Relaxed structures: InGaAsSb

In InGaAsSb, one In atom in 8 (next to 1 As and 3 Sb) was replaced by Al, Ti or Pb. All runs used one cell of 32 atoms, in which the atoms and the lattice relaxed.

InGaAsSb (P3m1), relaxed in PBE (VASP):
{"group": "P3m1", "cell": {"a": 4.372, "c": 14.463}, "sites": [["As", "1c", "2/3", "1/3", 0.076], ["As", "1c", "2/3", "1/3", 0.55], ["Ga", "1b", "1/3", "2/3", 0.4999], ["Ga", "1c", "2/3", "1/3", 0.2493], ["In", "1b", "1/3", "2/3", 0.0134], ["In", "1c", "2/3", "1/3", 0.7352], ["Sb", "1b", "1/3", "2/3", 0.3125], ["Sb", "1b", "1/3", "2/3", 0.8157]]}

InGaAsSb (P3m1), relaxed in revTPSS (VASP):
{"group": "P3m1", "cell": {"a": 4.313, "c": 14.271}, "sites": [["As", "1a", 0, 0, 0.4508], ["As", "1a", 0, 0, 0.9234], ["Ga", "1a", 0, 0, 0.7504], ["Ga", "1c", "2/3", "1/3", 0.5001], ["In", "1a", 0, 0, 0.2653], ["In", "1c", "2/3", "1/3", 0.9866], ["Sb", "1c", "2/3", "1/3", 0.184], ["Sb", "1c", "2/3", "1/3", 0.6874]]}

Al substituting for In (next to 1 As and 3 Sb) in InGaAsSb (P3m1), 1 in 8, relaxed in PBE (VASP):
{"group": "P3m1", "cell": {"a": 8.711, "c": 14.38}, "sites": [["Al", "1a", 0, 0, 0.2648], ["As", "1a", 0, 0, 0.4407], ["As", "1a", 0, 0, 0.9242], ["As", "3d", 0.0005, 0.5002, 0.4497], ["As", "3d", 0.501, 0.0021, 0.9252], ["Ga", "1a", 0, 0, 0.7507], ["Ga", "1b", "1/3", "2/3", 0.5004], ["Ga", "3d", 0.332, 0.166, 0.4976], ["Ga", "3d", 0.5006, 0.0013, 0.7507], ["In", "1b", "1/3", "2/3", 0.9852], ["In", "3d", 0.3315, 0.1657, 0.9895], ["In", "3d", 0.5001, 0.0001, 0.2641], ["Sb", "1b", "1/3", "2/3", 0.1829], ["Sb", "1b", "1/3", "2/3", 0.6886], ["Sb", "3d", 0.3198, 0.1599, 0.1887], ["Sb", "3d", 0.3323, 0.1661, 0.6861]]}

Ti substituting for In (next to 1 As and 3 Sb) in InGaAsSb (P3m1), 1 in 8, spin-polarized, relaxed in PBE (VASP):
{"group": "P3m1", "cell": {"a": 8.698, "c": 14.475}, "sites": [["As", "1a", 0, 0, 0.4477], ["As", "1a", 0, 0, 0.9236], ["As", "3d", 0.0003, 0.5001, 0.9241], ["As", "3d", 0.5003, 0.0007, 0.4496], ["Ga", "1a", 0, 0, 0.7505], ["Ga", "1b", "1/3", "2/3", 0.4989], ["Ga", "3d", 0.0001, 0.5, 0.7507], ["Ga", "3d", 0.3338, 0.1669, 0.4996], ["In", "1b", "1/3", "2/3", 0.9872], ["In", "3d", 0.3335, 0.1667, 0.9864], ["In", "3d", 0.5013, 0.0026, 0.2645], ["Sb", "1b", "1/3", "2/3", 0.1839], ["Sb", "1b", "1/3", "2/3", 0.6869], ["Sb", "3d", 0.3133, 0.1566, 0.1848], ["Sb", "3d", 0.3334, 0.1667, 0.6872], ["Ti", "1a", 0, 0, 0.2721]]}

Pb substituting for In (next to 1 As and 3 Sb) in InGaAsSb (P3m1), 1 in 8, relaxed in PBE (VASP):
{"group": "P3m1", "cell": {"a": 8.798, "c": 14.462}, "sites": [["As", "1a", 0, 0, 0.4563], ["As", "1a", 0, 0, 0.9247], ["As", "3d", 0.0003, 0.5001, 0.9236], ["As", "3d", 0.001, 0.5005, 0.4528], ["Ga", "1a", 0, 0, 0.75], ["Ga", "1b", "1/3", "2/3", 0.5007], ["Ga", "3d", 0, 0.5, 0.7495], ["Ga", "3d", 0.3354, 0.1677, 0.4994], ["In", "1b", "1/3", "2/3", 0.9834], ["In", "3d", 0.0067, 0.5034, 0.2686], ["In", "3d", 0.3339, 0.167, 0.9835], ["Pb", "1a", 0, 0, 0.2616], ["Sb", "1b", "1/3", "2/3", 0.1826], ["Sb", "1b", "1/3", "2/3", 0.6885], ["Sb", "3d", 0.333, 0.1665, 0.6878], ["Sb", "3d", 0.3492, 0.1746, 0.1828]]}

Pb substituting for In (next to 1 As and 3 Sb) in InGaAsSb (P3m1), 1 in 8, relaxed in revTPSS (VASP):
{"group": "P3m1", "cell": {"a": 8.67, "c": 14.294}, "sites": [["As", "1a", 0, 0, 0.4566], ["As", "1a", 0, 0, 0.9241], ["As", "3d", 0.0003, 0.5002, 0.9225], ["As", "3d", 0.0007, 0.5004, 0.4539], ["Ga", "1a", 0, 0, 0.75], ["Ga", "1b", "1/3", "2/3", 0.5007], ["Ga", "3d", 0.0002, 0.5001, 0.7494], ["Ga", "3d", 0.3341, 0.1671, 0.5002], ["In", "1b", "1/3", "2/3", 0.983], ["In", "3d", 0.0073, 0.5036, 0.2696], ["In", "3d", 0.3344, 0.1672, 0.9835], ["Pb", "1a", 0, 0, 0.2606], ["Sb", "1b", "1/3", "2/3", 0.1817], ["Sb", "1b", "1/3", "2/3", 0.6881], ["Sb", "3d", 0.333, 0.1665, 0.6879], ["Sb", "3d", 0.3515, 0.1757, 0.1819]]}
